Relaxed structures: Ba2BiTaO6

In Ba2BiTaO6, every Bi atom was replaced by Y or La. Each began in the structure of Ba2BiTaO6, and the atoms and the lattice relaxed within its symmetry.

Ba2YTaO6 (Fm-3m), relaxed in PBEsol (VASP):
{"group": "Fm-3m", "cell": {"a": 8.431}, "sites": [["Ba", "8c", 0.25, 0.25, 0.25], ["O", "24e", 0, 0, 0.2635], ["Ta", "4b", 0, 0, 0.5], ["Y", "4a", 0, 0, 0]]}
